Computed properties of Zn4SbPN6 (Cm)

Zn4SbPN6 was built from Zn2PN3 (Cmc21) by replacing 50% of the P by Sb in an ordered pattern.

The geometry is from PBEsol (VASP, 520 eV cutoff) under symmetry constraints. Values from the hybrid HSE06 (VASP) and the machine-learned potential PET-OMAD-S follow a separate relaxation.

Computing times, on virtual CPUs of a shared Intel Xeon server
Method | k-points | One run
PBEsol (VASP) | 6×6×5 | not given
r2SCAN (GPAW) | 6×6×5 | 8.7 min on 8 CPUs
MS-B86bl (VASP) | 6×6×5 | not given
B3LYP (VASP) | 3×3×3 | not given
HSE06 (VASP) | 3×3×3 | not given
PET-OMAD-S | n/a | under 1 s on 1 CPU
One run is the wall time to compute the 12-atom cell from scratch, at fixed geometry with those k-points, plus any analysis of its bands, orbitals and charges, which differs between methods. Semilocal runs correct the energies, forces and stresses of HSE06 (VASP) for a coarse k-mesh, and a single run's time leaves them out.

Spin-orbit coupling is left out of the properties listed below, though the crystal holds Sb. The formation energy's elemental references include orthorhombic P. The HSE06 k-mesh is coarse, which can put its gap about 0.05 eV off.

The crystal is monoclinic, Cm (No. 8), with a = 5.588 Å, b = 9.622 Å, c = 5.190 Å, β = 90.5°. Its sites are N 2a (0.618, 0, 0.114), 2a (0.335, 0, 0.683), 4b (0.330, 0.331, 0.612), 4b (0.193, 0.142, 0.109); Sb 2a (0.659, 0, 0.509); P 2a (0.325, 0, 0.011); Zn 4b (0.346, 0.325, 0.997), 4b (0.163, 0.162, 0.494).

At 0 K, PBEsol finds no imaginary vibration at the zone centre. Its PBEsol energy of mixing from Zn2PN3 and Zn2SbN3 in the Cmc21 structure is +19 meV/atom.

Property | Method and value
Band gap (eV) | PBEsol gives 1.13, HSE06 gives 2.62
Formation energy (eV/atom) | PBEsol gives −0.221, HSE06 gives −0.193, PET-OMAD-S gives −0.213
Volume per atom (Å³) | PBEsol gives 11.63, HSE06 gives 11.74, PET-OMAD-S gives 11.62
Mean static permittivity | PBEsol gives 12.1
Bulk modulus (GPa) | PBEsol gives 163, PET-OMAD-S gives 158

In PBEsol the gap is indirect; the valence edge is mainly N p. MS-B86bl in the program VASP disagrees on the formation energy, giving 0.039 eV/atom.